Computed properties of Ca2ZnSb2 (C2/m)

This crystal was modelled from Ca2ZnSn2 (C2/m) by replacing Sn by Sb.

Method
Structure relaxed by r2SCAN in our DFT code. Relaxed separately: the hybrid HSE06 (our DFT code), PBEsol (our DFT code) and the machine-learned potential SevenNet-l3i5.

Computing times, on virtual CPUs of a shared AMD EPYC server
Method | k-points | One run
r2SCAN (our DFT code) | 8×8×3 | 1.7 min on 1 CPU
r2SCAN (VASP) | 8×8×3 | not given
PBEsol (our DFT code) | 8×8×3 | 60 s on 1 CPU
r2SCAN+SOC (our DFT code) | 8×8×3 | 3.2 min on 4 CPUs
HSE06 (our DFT code) | 8×8×3 | 2.5 min on 8 CPUs
SevenNet-l3i5 | n/a | under 1 s on 1 CPU
One run is the wall time to compute the 10-atom cell from scratch, at fixed geometry with those k-points, plus any analysis of its bands, orbitals and charges, which differs between methods.

Spin-orbit coupling is left out of the properties listed below, though the crystal holds Sb. The density of states is a broadened average over interpolated bands, and can be 20% or more from the value at the Fermi level itself.

Structure
The crystal is monoclinic (C2/m). Its primitive cell in JSON:
{"lattice_angstrom": [[6.1348, -2.1894, -0.1944], [6.1348, 2.1894, -0.1944], [-5.9787, 0.0, 10.3905]], "species": ["Ca", "Ca", "Ca", "Ca", "Zn", "Zn", "Sb", "Sb", "Sb", "Sb"], "fractional": [[0.9917, 0.9917, 0.3395], [0.0083, 0.0083, 0.6605], [0.1641, 0.1641, 0.1024], [0.8359, 0.8359, 0.8976], [0.3218, 0.3218, 0.6496], [0.6782, 0.6782, 0.3504], [0.326, 0.326, 0.4131], [0.674, 0.674, 0.5869], [0.4463, 0.4463, 0.1276], [0.5537, 0.5537, 0.8724]]}

Properties
Property | r2SCAN | HSE06 | PBEsol | SevenNet-l3i5
Band gap (eV) | 0.05 | 0.22 | 0.00 | n/a
Formation energy (eV/atom) | −0.840 | −0.798 | −0.723 | −0.736
Volume per atom (Å³) | 27.40 | 27.65 | 26.26 | 27.66
Bulk modulus (GPa) | n/a | n/a | n/a | 36
Density of states at E_F (states/eV per atom) | n/a | n/a | 0.18 | n/a
Highest phonon at Γ (cm⁻¹) | n/a | n/a | 205 | 174

Stability
At 0 K, PBEsol finds no imaginary vibration at the zone centre.